Relaxed structures: In5GaAs5Sb

In In5GaAs5Sb, every As atom was replaced by N or P. Each began in the structure of In5GaAs5Sb, and the atoms and the lattice relaxed within its symmetry.

In5GaAs5Sb (P3m1), relaxed in RPBE (VASP):
{"group": "P3m1", "cell": {"a": 4.418, "c": 21.853}, "sites": [["As", "1a", 0, 0, 0.2046], ["As", "1a", 0, 0, 0.5364], ["As", "1a", 0, 0, 0.888], ["As", "1b", "1/3", "2/3", 0.0381], ["As", "1b", "1/3", "2/3", 0.3705], ["Ga", "1a", 0, 0, 0.0046], ["In", "1a", 0, 0, 0.3286], ["In", "1a", 0, 0, 0.6596], ["In", "1b", "1/3", "2/3", 0.1629], ["In", "1b", "1/3", "2/3", 0.4945], ["In", "1b", "1/3", "2/3", 0.8471], ["Sb", "1b", "1/3", "2/3", 0.7139]]}

In5GaAs5Sb (P3m1), relaxed in r2SCAN (our DFT code):
{"group": "P3m1", "cell": {"a": 4.31, "c": 21.368}, "sites": [["As", "1a", 0, 0, 0.2047], ["As", "1a", 0, 0, 0.5364], ["As", "1a", 0, 0, 0.8884], ["As", "1b", "1/3", "2/3", 0.038], ["As", "1b", "1/3", "2/3", 0.3706], ["Ga", "1a", 0, 0, 0.0046], ["In", "1a", 0, 0, 0.3285], ["In", "1a", 0, 0, 0.6595], ["In", "1b", "1/3", "2/3", 0.1627], ["In", "1b", "1/3", "2/3", 0.4944], ["In", "1b", "1/3", "2/3", 0.8469], ["Sb", "1b", "1/3", "2/3", 0.7143]]}

In5GaAs5Sb (P3m1), relaxed in PBE (CP2K):
{"group": "P3m1", "cell": {"a": 4.38, "c": 21.693}, "sites": [["As", "1a", 0, 0, 0.2046], ["As", "1a", 0, 0, 0.5364], ["As", "1a", 0, 0, 0.8881], ["As", "1b", "1/3", "2/3", 0.038], ["As", "1b", "1/3", "2/3", 0.3706], ["Ga", "1a", 0, 0, 0.0046], ["In", "1a", 0, 0, 0.3286], ["In", "1a", 0, 0, 0.6595], ["In", "1b", "1/3", "2/3", 0.1627], ["In", "1b", "1/3", "2/3", 0.4945], ["In", "1b", "1/3", "2/3", 0.8472], ["Sb", "1b", "1/3", "2/3", 0.7142]]}

In5GaN5Sb (P3m1), unstable to distortion according to a learned potential, relaxed in RPBE (VASP):
{"group": "P3m1", "cell": {"a": 3.515, "c": 20.65}, "sites": [["Ga", "1a", 0, 0, 0.0306], ["In", "1a", 0, 0, 0.3102], ["In", "1a", 0, 0, 0.6004], ["In", "1b", "1/3", "2/3", 0.1661], ["In", "1b", "1/3", "2/3", 0.454], ["In", "1b", "1/3", "2/3", 0.8971], ["N", "1a", 0, 0, 0.2037], ["N", "1a", 0, 0, 0.4915], ["N", "1a", 0, 0, 0.9354], ["N", "1b", "1/3", "2/3", 0.0584], ["N", "1b", "1/3", "2/3", 0.3476], ["Sb", "1b", "1/3", "2/3", 0.7541]]}

In5GaN5Sb (P3m1), unstable to distortion according to a learned potential, relaxed in r2SCAN (our DFT code):
{"group": "P3m1", "cell": {"a": 3.435, "c": 20.675}, "sites": [["Ga", "1a", 0, 0, 0.0331], ["In", "1a", 0, 0, 0.3077], ["In", "1a", 0, 0, 0.5928], ["In", "1b", "1/3", "2/3", 0.1658], ["In", "1b", "1/3", "2/3", 0.4494], ["In", "1b", "1/3", "2/3", 0.9015], ["N", "1a", 0, 0, 0.2036], ["N", "1a", 0, 0, 0.4869], ["N", "1a", 0, 0, 0.9401], ["N", "1b", "1/3", "2/3", 0.0605], ["N", "1b", "1/3", "2/3", 0.3453], ["Sb", "1b", "1/3", "2/3", 0.7623]]}

In5GaN5Sb (P3m1), unstable to distortion according to a learned potential, relaxed in PBE (CP2K):
{"group": "P3m1", "cell": {"a": 3.5, "c": 20.522}, "sites": [["Ga", "1a", 0, 0, 0.0303], ["In", "1a", 0, 0, 0.3104], ["In", "1a", 0, 0, 0.6017], ["In", "1b", "1/3", "2/3", 0.1657], ["In", "1b", "1/3", "2/3", 0.4548], ["In", "1b", "1/3", "2/3", 0.8962], ["N", "1a", 0, 0, 0.2037], ["N", "1a", 0, 0, 0.4925], ["N", "1a", 0, 0, 0.9348], ["N", "1b", "1/3", "2/3", 0.0579], ["N", "1b", "1/3", "2/3", 0.3481], ["Sb", "1b", "1/3", "2/3", 0.753]]}

In5GaP5Sb (P3m1), relaxed in PBEsol (our DFT code):
{"group": "P3m1", "cell": {"a": 4.164, "c": 20.7}, "sites": [["Ga", "1a", 0, 0, 0.0073], ["In", "1a", 0, 0, 0.3272], ["In", "1a", 0, 0, 0.6548], ["In", "1b", "1/3", "2/3", 0.1631], ["In", "1b", "1/3", "2/3", 0.4916], ["In", "1b", "1/3", "2/3", 0.852], ["P", "1a", 0, 0, 0.2042], ["P", "1a", 0, 0, 0.5329], ["P", "1a", 0, 0, 0.892], ["P", "1b", "1/3", "2/3", 0.0392], ["P", "1b", "1/3", "2/3", 0.3686], ["Sb", "1b", "1/3", "2/3", 0.716]]}

In5GaP5Sb (P3m1), relaxed in RPBE (VASP):
{"group": "P3m1", "cell": {"a": 4.27, "c": 21.178}, "sites": [["Ga", "1a", 0, 0, 0.007], ["In", "1a", 0, 0, 0.3274], ["In", "1a", 0, 0, 0.6548], ["In", "1b", "1/3", "2/3", 0.1635], ["In", "1b", "1/3", "2/3", 0.4917], ["In", "1b", "1/3", "2/3", 0.8522], ["P", "1a", 0, 0, 0.2044], ["P", "1a", 0, 0, 0.5328], ["P", "1a", 0, 0, 0.8918], ["P", "1b", "1/3", "2/3", 0.0396], ["P", "1b", "1/3", "2/3", 0.3686], ["Sb", "1b", "1/3", "2/3", 0.7153]]}

In5GaP5Sb (P3m1), relaxed in r2SCAN (our DFT code):
{"group": "P3m1", "cell": {"a": 4.185, "c": 20.791}, "sites": [["Ga", "1a", 0, 0, 0.0068], ["In", "1a", 0, 0, 0.3274], ["In", "1a", 0, 0, 0.6552], ["In", "1b", "1/3", "2/3", 0.1631], ["In", "1b", "1/3", "2/3", 0.4919], ["In", "1b", "1/3", "2/3", 0.8515], ["P", "1a", 0, 0, 0.2044], ["P", "1a", 0, 0, 0.5332], ["P", "1a", 0, 0, 0.8919], ["P", "1b", "1/3", "2/3", 0.0393], ["P", "1b", "1/3", "2/3", 0.3688], ["Sb", "1b", "1/3", "2/3", 0.7156]]}

In5GaP5Sb (P3m1), relaxed in PBE (CP2K):
{"group": "P3m1", "cell": {"a": 4.241, "c": 21.057}, "sites": [["Ga", "1a", 0, 0, 0.0071], ["In", "1a", 0, 0, 0.3273], ["In", "1a", 0, 0, 0.6548], ["In", "1b", "1/3", "2/3", 0.1633], ["In", "1b", "1/3", "2/3", 0.4916], ["In", "1b", "1/3", "2/3", 0.8522], ["P", "1a", 0, 0, 0.2043], ["P", "1a", 0, 0, 0.5327], ["P", "1a", 0, 0, 0.892], ["P", "1b", "1/3", "2/3", 0.0396], ["P", "1b", "1/3", "2/3", 0.3685], ["Sb", "1b", "1/3", "2/3", 0.7155]]}

In5GaP5Sb (P3m1), held on the lattice of In5GaAs5Sb, relaxed in PBEsol (our DFT code):
{"group": "P3m1", "cell": {"a": 4.293, "c": 21.28}, "sites": [["Ga", "1a", 0, 0, 0.0066], ["In", "1a", 0, 0, 0.3277], ["In", "1a", 0, 0, 0.6551], ["In", "1b", "1/3", "2/3", 0.1637], ["In", "1b", "1/3", "2/3", 0.4919], ["In", "1b", "1/3", "2/3", 0.8519], ["P", "1a", 0, 0, 0.2046], ["P", "1a", 0, 0, 0.533], ["P", "1a", 0, 0, 0.8916], ["P", "1b", "1/3", "2/3", 0.0399], ["P", "1b", "1/3", "2/3", 0.3687], ["Sb", "1b", "1/3", "2/3", 0.7144]]}

In5GaP5Sb (P3m1), held on the lattice of In5GaAs5Sb, relaxed in RPBE (VASP):
{"group": "P3m1", "cell": {"a": 4.418, "c": 21.854}, "sites": [["Ga", "1a", 0, 0, 0.0064], ["In", "1a", 0, 0, 0.3278], ["In", "1a", 0, 0, 0.655], ["In", "1b", "1/3", "2/3", 0.1641], ["In", "1b", "1/3", "2/3", 0.4918], ["In", "1b", "1/3", "2/3", 0.8521], ["P", "1a", 0, 0, 0.2048], ["P", "1a", 0, 0, 0.5328], ["P", "1a", 0, 0, 0.8915], ["P", "1b", "1/3", "2/3", 0.0403], ["P", "1b", "1/3", "2/3", 0.3688], ["Sb", "1b", "1/3", "2/3", 0.7134]]}

In5GaP5Sb (P3m1), held on the lattice of In5GaAs5Sb, relaxed in r2SCAN (our DFT code):
{"group": "P3m1", "cell": {"a": 4.309, "c": 21.382}, "sites": [["Ga", "1a", 0, 0, 0.0062], ["In", "1a", 0, 0, 0.3277], ["In", "1a", 0, 0, 0.6553], ["In", "1b", "1/3", "2/3", 0.1637], ["In", "1b", "1/3", "2/3", 0.492], ["In", "1b", "1/3", "2/3", 0.8517], ["P", "1a", 0, 0, 0.2047], ["P", "1a", 0, 0, 0.5332], ["P", "1a", 0, 0, 0.8916], ["P", "1b", "1/3", "2/3", 0.0399], ["P", "1b", "1/3", "2/3", 0.3689], ["Sb", "1b", "1/3", "2/3", 0.7142]]}

In5GaP5Sb (P3m1), held on the lattice of In5GaAs5Sb, relaxed in PBE (CP2K):
{"group": "P3m1", "cell": {"a": 4.38, "c": 21.693}, "sites": [["Ga", "1a", 0, 0, 0.0067], ["In", "1a", 0, 0, 0.3277], ["In", "1a", 0, 0, 0.6549], ["In", "1b", "1/3", "2/3", 0.1641], ["In", "1b", "1/3", "2/3", 0.4916], ["In", "1b", "1/3", "2/3", 0.8521], ["P", "1a", 0, 0, 0.2048], ["P", "1a", 0, 0, 0.5327], ["P", "1a", 0, 0, 0.8917], ["P", "1b", "1/3", "2/3", 0.0404], ["P", "1b", "1/3", "2/3", 0.3687], ["Sb", "1b", "1/3", "2/3", 0.7136]]}
